Relaxed structures: Mg4MnPd5

In Mg4MnPd5, every Mg atom was replaced by Li, Al, Cd or In. Each began in the structure of Mg4MnPd5, and the atoms and the lattice relaxed within its symmetry.

Mg4MnPd5 (P4/mmm), spin-polarized, not the ground state, relaxed in PBEsol:
{"group": "P4/mmm", "cell": {"a": 3.012, "c": 16.843}, "sites": [["Mg", "2g", 0, 0, 0.1959], ["Mg", "2g", 0, 0, 0.3987], ["Mn", "1a", 0, 0, 0], ["Pd", "1d", 0.5, 0.5, 0.5], ["Pd", "2h", 0.5, 0.5, 0.0931], ["Pd", "2h", 0.5, 0.5, 0.2971]]}

Mg4MnPd5 (P4/mmm), spin-polarized, not the ground state, relaxed in HSE06:
{"group": "P4/mmm", "cell": {"a": 3.038, "c": 17.098}, "sites": [["Mg", "2g", 0, 0, 0.1992], ["Mg", "2g", 0, 0, 0.3997], ["Mn", "1a", 0, 0, 0], ["Pd", "1d", 0.5, 0.5, 0.5], ["Pd", "2h", 0.5, 0.5, 0.0988], ["Pd", "2h", 0.5, 0.5, 0.2995]]}

Li4MnPd5 (P4/mmm), spin-polarized, not the ground state, relaxed in PBEsol:
{"group": "P4/mmm", "cell": {"a": 2.967, "c": 14.827}, "sites": [["Li", "2g", 0, 0, 0.2078], ["Li", "2g", 0, 0, 0.4022], ["Mn", "1a", 0, 0, 0], ["Pd", "1d", 0.5, 0.5, 0.5], ["Pd", "2h", 0.5, 0.5, 0.1057], ["Pd", "2h", 0.5, 0.5, 0.3035]]}

Li4MnPd5 (P4/mmm), spin-polarized, not the ground state, relaxed in HSE06:
{"group": "P4/mmm", "cell": {"a": 3.013, "c": 15.068}, "sites": [["Li", "2g", 0, 0, 0.2105], ["Li", "2g", 0, 0, 0.4031], ["Mn", "1a", 0, 0, 0], ["Pd", "1d", 0.5, 0.5, 0.5], ["Pd", "2h", 0.5, 0.5, 0.1086], ["Pd", "2h", 0.5, 0.5, 0.3053]]}

Al4MnPd5 (P4/mmm), spin-polarized, not the ground state, relaxed in PBEsol:
{"group": "P4/mmm", "cell": {"a": 3.036, "c": 15.341}, "sites": [["Al", "2g", 0, 0, 0.2004], ["Al", "2g", 0, 0, 0.4006], ["Mn", "1a", 0, 0, 0], ["Pd", "1d", 0.5, 0.5, 0.5], ["Pd", "2h", 0.5, 0.5, 0.1055], ["Pd", "2h", 0.5, 0.5, 0.3018]]}

Al4MnPd5 (P4/mmm), spin-polarized, not the ground state, relaxed in HSE06:
{"group": "P4/mmm", "cell": {"a": 3.048, "c": 15.615}, "sites": [["Al", "2g", 0, 0, 0.2046], ["Al", "2g", 0, 0, 0.4018], ["Mn", "1a", 0, 0, 0], ["Pd", "1d", 0.5, 0.5, 0.5], ["Pd", "2h", 0.5, 0.5, 0.1128], ["Pd", "2h", 0.5, 0.5, 0.3052]]}

Cd4MnPd5 (P4/mmm), spin-polarized, not the ground state, relaxed in PBEsol:
{"group": "P4/mmm", "cell": {"a": 2.996, "c": 17.874}, "sites": [["Cd", "2g", 0, 0, 0.1922], ["Cd", "2g", 0, 0, 0.3975], ["Mn", "1a", 0, 0, 0], ["Pd", "1d", 0.5, 0.5, 0.5], ["Pd", "2h", 0.5, 0.5, 0.0875], ["Pd", "2h", 0.5, 0.5, 0.2949]]}

Cd4MnPd5 (P4/mmm), spin-polarized, not the ground state, relaxed in HSE06:
{"group": "P4/mmm", "cell": {"a": 3.061, "c": 17.939}, "sites": [["Cd", "2g", 0, 0, 0.1948], ["Cd", "2g", 0, 0, 0.3983], ["Mn", "1a", 0, 0, 0], ["Pd", "1d", 0.5, 0.5, 0.5], ["Pd", "2h", 0.5, 0.5, 0.0909], ["Pd", "2h", 0.5, 0.5, 0.2967]]}

In4MnPd5 (P4/mmm), spin-polarized, not the ground state, relaxed in PBEsol:
{"group": "P4/mmm", "cell": {"a": 3.216, "c": 15.999}, "sites": [["In", "2g", 0, 0, 0.1901], ["In", "2g", 0, 0, 0.3967], ["Mn", "1a", 0, 0, 0], ["Pd", "1d", 0.5, 0.5, 0.5], ["Pd", "2h", 0.5, 0.5, 0.0896], ["Pd", "2h", 0.5, 0.5, 0.2935]]}

In4MnPd5 (P4/mmm), spin-polarized, not the ground state, relaxed in HSE06:
{"group": "P4/mmm", "cell": {"a": 3.243, "c": 16.272}, "sites": [["In", "2g", 0, 0, 0.1935], ["In", "2g", 0, 0, 0.3976], ["Mn", "1a", 0, 0, 0], ["Pd", "1d", 0.5, 0.5, 0.5], ["Pd", "2h", 0.5, 0.5, 0.0949], ["Pd", "2h", 0.5, 0.5, 0.296]]}

In4MnPd5 (P4/mmm), held on the lattice of Mg4MnPd5, spin-polarized, relaxed in r2SCAN:
{"group": "P4/mmm", "cell": {"a": 3.04, "c": 16.83}, "sites": [["In", "2g", 0, 0, 0.1914], ["In", "2g", 0, 0, 0.3972], ["Mn", "1a", 0, 0, 0], ["Pd", "1d", 0.5, 0.5, 0.5], ["Pd", "2h", 0.5, 0.5, 0.09], ["Pd", "2h", 0.5, 0.5, 0.2947]]}

In4MnPd5 (P4/mmm), held on the lattice of Mg4MnPd5, spin-polarized, relaxed in PBEsol:
{"group": "P4/mmm", "cell": {"a": 3.012, "c": 16.843}, "sites": [["In", "2g", 0, 0, 0.1903], ["In", "2g", 0, 0, 0.397], ["Mn", "1a", 0, 0, 0], ["Pd", "1d", 0.5, 0.5, 0.5], ["Pd", "2h", 0.5, 0.5, 0.0881], ["Pd", "2h", 0.5, 0.5, 0.2941]]}

In4MnPd5 (P4/mmm), held on the lattice of Mg4MnPd5, spin-polarized, relaxed in HSE06:
{"group": "P4/mmm", "cell": {"a": 3.038, "c": 17.101}, "sites": [["In", "2g", 0, 0, 0.1944], ["In", "2g", 0, 0, 0.3983], ["Mn", "1a", 0, 0, 0], ["Pd", "1d", 0.5, 0.5, 0.5], ["Pd", "2h", 0.5, 0.5, 0.0928], ["Pd", "2h", 0.5, 0.5, 0.2965]]}
